Relaxed structures: FeVO4

In FeVO4, one O atom in 16 was replaced by N, F or Cl. All runs used one cell of 24 atoms, in which the atoms and the lattice relaxed.

FeVO4 (I-4m2), spin-polarized, relaxed in PBEsol:
{"group": "I-4m2", "cell": {"a": 5.759, "c": 8.182}, "sites": [["Fe", "2a", 0, 0, 0], ["O", "8i", 0, 0.2581, 0.1294], ["V", "2c", 0, 0.5, 0.25]]}

FeVO4 (I-4m2), spin-polarized, relaxed in r2SCAN:
{"group": "I-4m2", "cell": {"a": 5.786, "c": 8.193}, "sites": [["Fe", "2a", 0, 0, 0], ["O", "8i", 0, 0.2597, 0.1298], ["V", "2c", 0, 0.5, 0.25]]}

FeVO4 (I-4m2), spin-polarized, relaxed in HSE06:
{"group": "I-4m2", "cell": {"a": 5.779, "c": 8.169}, "sites": [["Fe", "2a", 0, 0, 0], ["O", "8i", 0, 0.2613, 0.1305], ["V", "2c", 0, 0.5, 0.25]]}

FeVO4 (I-4m2), spin-polarized, relaxed in PBE0-1/3:
{"group": "I-4m2", "cell": {"a": 5.761, "c": 8.156}, "sites": [["Fe", "2a", 0, 0, 0], ["O", "8i", 0, 0.2616, 0.1309], ["V", "2c", 0, 0.5, 0.25]]}

N substituting for O in FeVO4 (I-4m2), 1 in 16, spin-polarized, relaxed in PBEsol:
24
Lattice="5.7089 -5.7644 -0.0566 -0.0678 0.0123 8.1129 -8.4507 -2.8098 -3.9887" pbc="T T T"
N -7.045 -2.488 -3.222
V -5.736 -2.819 -2.063
O -5.984 -4.278 -1.207
O 0.024 -7.256 -1.033
O 0.028 -4.271 -0.977
Fe 0.06 -5.793 0.032
Fe -5.674 -5.64 -0.024
O -4.119 -5.381 0.892
O 1.619 -5.762 0.995
O 4.41 -5.749 1.13
O -1.374 -5.81 1.166
V 2.955 -5.777 2.044
V -2.855 -5.69 2.005
O -3.167 -7.166 2.828
O -2.813 -1.431 3.04
O -2.767 -4.417 3.136
O 2.894 -4.408 3.064
Fe -2.817 -8.497 4.016
Fe -2.843 -2.889 4.139
O -4.347 -2.885 5.148
O 1.409 -2.923 5.164
O -1.368 -2.775 5.219
V 0.035 -2.856 6.175
O 0.129 -1.468 7.183

F substituting for O in FeVO4 (I-4m2), 1 in 16, spin-polarized, relaxed in PBEsol:
24
Lattice="5.8117 -5.7954 0.0082 0.014 0.0024 8.2075 -8.694 -2.8681 -4.1195" pbc="T T T"
F -7.222 -2.841 -3.098
V -5.739 -2.871 -2.028
O -5.789 -4.253 -1.086
O 0.061 -4.331 -1.092
O 0.052 -7.3 -1.048
Fe -5.77 -5.771 0
Fe 0.039 -5.771 0.028
O -1.477 -5.755 1.041
O -4.271 -5.729 1.031
O 1.514 -5.811 1.097
O 4.31 -5.807 1.117
V -2.88 -5.738 2.021
V 2.902 -5.789 2.094
O -2.916 -7.148 2.993
O -2.88 -4.352 3.025
O 2.913 -4.371 3.036
O -2.907 -1.363 3.106
Fe -2.846 -2.886 4.108
O -4.365 -2.883 5.199
O -1.373 -2.924 5.179
O 1.418 -2.876 5.15
V 0.037 -2.924 6.145
O 0.041 -1.538 7.154
Fe 5.641 -5.798 8.089

F substituting for O in FeVO4 (I-4m2), 1 in 16, spin-polarized, relaxed in r2SCAN:
24
Lattice="5.816 -5.8093 -0.0573 -0.0371 0.0439 8.2203 -8.6567 -2.8776 -4.0865" pbc="T T T"
F -7.198 -2.697 -3.183
V -5.754 -2.821 -2.074
O -5.91 -4.225 -1.191
O 0.056 -7.297 -1.115
O 0.307 -4.323 -0.971
Fe 0.088 -5.823 0.065
O -4.272 -5.582 0.927
O -1.479 -5.73 1.005
O 4.286 -5.79 1.069
O 1.512 -6.053 1.202
V -2.912 -5.673 1.953
V 2.943 -5.834 2.114
O -3.042 -7.097 2.868
O 2.86 -4.366 2.963
O -2.894 -4.315 3.006
O -2.695 -1.321 3.274
Fe 2.841 -2.86 4.031
Fe -2.822 -2.914 4.18
O 1.343 -2.848 5.11
O -4.408 -2.832 5.199
O -1.421 -3.121 5.349
V 0.049 -2.941 6.206
O 0.004 -1.508 7.125
Fe 5.53 -5.749 7.976

Cl substituting for O in FeVO4 (I-4m2), 1 in 16, spin-polarized, relaxed in PBEsol (doubtful):
24
Lattice="5.857 -5.7333 0.01 0.0689 0.0548 8.1956 -8.776 -2.8486 -4.1913" pbc="T T T"
V -5.686 -2.782 -2.054
O -6.149 -4.234 -1.355
O 0.152 -4.355 -0.991
O 0.248 -7.306 -0.885
Fe -5.827 -5.622 -0.145
Fe 0.084 -5.765 0.157
O -4.257 -5.268 0.715
O -1.515 -5.78 1.033
O 4.28 -5.776 1.088
O 1.486 -5.76 1.322
V -3.019 -5.623 1.841
V 2.964 -5.756 2.183
O -3.414 -7.099 2.605
O -2.917 -4.378 3.016
O 3.066 -4.341 3.122
O -2.802 -1.401 3.186
Fe -2.729 -2.951 4.136
Cl -1.194 -7.701 4.601
O -1.202 -3.072 5.124
O 1.57 -2.845 5.237
O -4.155 -2.903 5.341
V 0.147 -2.939 6.166
O 0.021 -1.517 7.11
Fe 5.537 -5.67 7.925

Cl substituting for O in FeVO4 (I-4m2), 1 in 16, spin-polarized, relaxed in r2SCAN:
24
Lattice="5.8246 -5.7075 -0.0955 -0.009 0.1261 8.1544 -8.6506 -2.8342 -4.1128" pbc="T T T"
V -5.661 -2.704 -2.091
O -6.226 -4.149 -1.469
O 0.256 -7.254 -0.981
O 0.459 -4.288 -0.825
Fe -5.807 -5.509 -0.211
Fe 0.144 -5.78 0.195
O -4.218 -5.021 0.568
O -1.516 -5.696 0.96
O 4.193 -5.703 0.974
O 1.459 -5.996 1.462
V -3.039 -5.484 1.728
V 2.995 -5.756 2.175
O -3.525 -6.945 2.419
O -2.927 -4.285 2.956
O 3.002 -4.275 3.015
O -2.498 -1.331 3.357
Fe -2.68 -2.956 4.189
Cl -1.216 -7.437 4.398
O 1.495 -2.768 5.146
O -1.235 -3.302 5.271
O -4.193 -2.806 5.311
V 0.158 -2.918 6.188
O -0.066 -1.444 6.998
Fe 5.35 -5.551 7.708
